Crystal record: LiYbMn2P2 (P-3m1)

LiYbMn2P2 was derived from LiYbCu2P2 (P-3m1) by replacing Cu by Mn.

r2SCAN: meta-GGA DFT (our DFT code), gave the structure
PBEsol: plane-wave DFT (our DFT code), relaxed for itself
PET-OMat-S: machine-learned potential, relaxed for itself

Computing times, on virtual CPUs of a shared Intel Xeon server
Method | k-points | One run
r2SCAN (our DFT code) | 11×11×6 | 2.1 min on 1 CPU
PBEsol (our DFT code) | 11×11×6 | 60 s on 1 CPU
r2SCAN+rVV10 (our DFT code) | 11×11×6 | 73 s on 1 CPU
PET-OMat-S | n/a | under 1 s on 1 CPU
One run is the wall time to compute the 6-atom cell from scratch, at fixed geometry with those k-points, plus any analysis of its bands, orbitals and charges, which differs between methods.

The properties listed below are for a state without spin. A further run found that under PBEsol a magnetic state lies lower, so the missing moment comes from the set-up and isn't that functional's prediction. Bulk LiYbMn2P2 was computed without spin, since parallel spins gain little or nothing in it. At its relaxed geometry under PBEsol, an antiparallel start keeps its moments and ends about 35 meV per magnetic atom lower, so the moment, gap and stability given are not the ground state's. The formation energy's elemental references include antiferromagnetic fcc Mn and orthorhombic P. The density of states is a broadened average over interpolated bands, and can be 20% or more from the value at the Fermi level itself.

Property | Method and value
Formation energy (eV/atom) | r2SCAN gives −0.612, PBEsol gives −0.753, PET-OMat-S gives −0.785
Volume per atom (Å³) | r2SCAN gives 13.69, PBEsol gives 13.34, PET-OMat-S gives 13.78
Bulk modulus (GPa) | r2SCAN gives 122, PBEsol gives 126, PET-OMat-S gives 98
Density of states at E_F (states/eV per atom) | r2SCAN gives 1.27, PBEsol gives 1.55

It has no band gap in r2SCAN, and the states at the Fermi level are mainly Yb f and Mn d. LDA in the program VASP disagrees on the density of states at E_F, giving 0.70 states/eV per atom. BEEF-vdW in the program VASP disagrees on the density of states at E_F, giving 0.76 states/eV per atom.

At 0 K, PBEsol finds no imaginary vibration at the zone centre.

data_LiYbMn2P2
_symmetry_space_group_name_H-M 'P-3m1'
_symmetry_Int_Tables_number 164
_cell_length_a 3.849
_cell_length_b 3.849
_cell_length_c 6.404
_cell_angle_alpha 90
_cell_angle_beta 90
_cell_angle_gamma 120
loop_
_atom_site_label
_atom_site_fract_x
_atom_site_fract_y
_atom_site_fract_z
Li1 0 0 0
P1 0.6667 0.3333 0.211
Mn1 0.3333 0.6667 0.1364
Yb1 0 0 0.5